Magnetic moments of Hf2MnGa2Si (Pbcm)

The starting structure is that of HfGa (Pbcm), with the Hf on one of its sites replaced by Mn, and the Ga on one of its sites replaced by Si.

Method
VASP relaxed the atoms and the lattice in PBE, with PBE PAW potentials (Si, Mn_pv, Ga_d, Hf_pv), a 520 eV cutoff, Gaussian smearing of 0.1 eV and 3×4×5 k-points along the computed cell's own vectors. The spins are collinear and spin–orbit coupling is left out, so no moment has an orbital part. An atom's moment is the part within a sphere round it, so the atoms' moments needn't add up to the cell's. In a test, such moments on V to Ni lay typically 0.2 to 0.4 μB from measured ordered moments. In a test, a search of spin orders like the one below ended with antiparallel spins for three in four known antiferromagnets, and with parallel ones for seven in eight ferromagnets.

Computing times, on virtual CPUs of a shared server
Method | k-points | Work | Runs | Total CPU time
PBE (VASP) | 3×4×5 | 1 cell of 24 atoms, relaxed | 10 | 15 h
A total includes any relaxation, mostly from another method's geometry, and further runs for band edges, spin states, other properties or references, whose cells and meshes can differ.

The PBE formation energy is against the pure elements, each relaxed by the same method, and has no fitted corrections. In a test on known compounds, such values lay typically 0.05 eV per atom from measured enthalpies, and over 0.18 in one case of ten. It doesn't show whether the crystal is stable against other compounds.

Structure
The crystal is orthorhombic (Pbcm). Its 24-atom cell in fractional coordinates:
a, b, c = 9.449, 7.858, 5.521 Å; α, β, γ = 90°, 90°, 90°
Si 0.0772 0.0531 0.75
Si 0.9228 0.9469 0.25
Si 0.9228 0.5531 0.75
Si 0.0772 0.4469 0.25
Mn 0.6639 0.4892 0.75
Mn 0.3361 0.5108 0.25
Mn 0.3361 0.9892 0.75
Mn 0.6639 0.0108 0.25
Ga 0.5798 0.75 0
Ga 0.4202 0.25 0.5
Ga 0.4202 0.25 0
Ga 0.5798 0.75 0.5
Ga 0.6281 0.1204 0.75
Ga 0.3719 0.8796 0.25
Ga 0.3719 0.6204 0.75
Ga 0.6281 0.3796 0.25
Hf 0.1254 0.75 0
Hf 0.8746 0.25 0.5
Hf 0.8746 0.25 0
Hf 0.1254 0.75 0.5
Hf 0.1701 0.3707 0.75
Hf 0.8299 0.6293 0.25
Hf 0.8299 0.8707 0.75
Hf 0.1701 0.1293 0.25

Spin moments in μB, in the same order of atoms:
PBE: 0.02 0.02 −0.02 −0.02 3.16 3.16 −3.16 −3.16 0.00 0.00 0.00 0.00 0.03 0.03 −0.03 −0.03 0.00 0.00 0.00 0.00 0.03 0.03 −0.03 −0.03

Results
Property | Method and value
Net spin moment of the 24-atom cell | PBE gives 0.00 μB
Formation energy | PBE gives −0.380 eV/atom
Volume | PBE gives 17.08 Å³ per atom

In PBE the state given has antiparallel spins that cancel, and no gap or one of under 0.1 eV. Its spins started with sizes of 4 μB on Mn. The crystal was first relaxed from a start with parallel spins, and two other patterns of signs were then tried at that geometry. The lower lay 102 meV per atom of Mn below the first state, so it was relaxed in its turn and is the one given. The first had parallel spins, with a net moment of 10.78 μB for this cell. An order that wasn't tried may lie lower. The relaxation kept the symmetry of the atoms and their starting spins. Any distortions of under 0.02 Å were then averaged out.